Relaxed structures: Co2Pd3Ni2

The amount of Cu in Co2Pd3Ni2 was varied, by putting it in place of one Co atom (next to 6 Co and 6 Pd) in cells of 28 and 14 atoms. In each cell the atoms and the lattice relaxed.

Cu substituting for Co (next to 6 Co and 6 Pd) in Co2Pd3Ni2 (R3m), 12.5% Cu, spin-polarized, relaxed in PBEsol:
{"group": "R3m", "cell": {"a": 5.243, "c": 43.949}, "sites": [["Co", "3a", 0, 0, 0.7809], ["Co", "9b", 0.0001, 0.5, 0.9305], ["Co", "9b", 0.1675, 0.335, 0.1142], ["Cu", "3a", 0, 0, 0.9307], ["Ni", "3a", 0, 0, 0.0711], ["Ni", "3a", 0, 0, 0.3605], ["Ni", "9b", 0.0002, 0.5001, 0.3606], ["Ni", "9b", 0.0009, 0.5004, 0.0711], ["Pd", "3a", 0, 0, 0.2161], ["Pd", "3a", 0, 0, 0.4956], ["Pd", "3a", 0, 0, 0.6452], ["Pd", "9b", 0.0007, 0.5003, 0.216], ["Pd", "9b", 0.1667, 0.3335, 0.8289], ["Pd", "9b", 0.1671, 0.3342, 0.9788]]}

Cu substituting for Co (next to 6 Co and 6 Pd) in Co2Pd3Ni2 (R3m), 25% Cu, spin-polarized, relaxed in PBEsol:
14
Lattice="-1.3113 2.2712 0 1.3113 2.2712 0 -1.3113 0.7571 -29.319" pbc="T T T"
Pd -1.311 3.785 -27.177
Cu -1.311 2.271 -25.044
Pd 0 3.028 -22.897
Ni -1.311 3.785 -20.769
Ni -1.311 2.271 -18.847
Co 0 3.028 -16.953
Pd -1.311 3.785 -14.84
Pd -1.311 2.271 -12.478
Co 0 3.028 -10.385
Pd 0 1.514 -8.279
Ni -1.311 2.271 -6.147
Ni 0 3.028 -4.217
Co 0 1.514 -2.322
Pd -1.311 2.271 -0.218
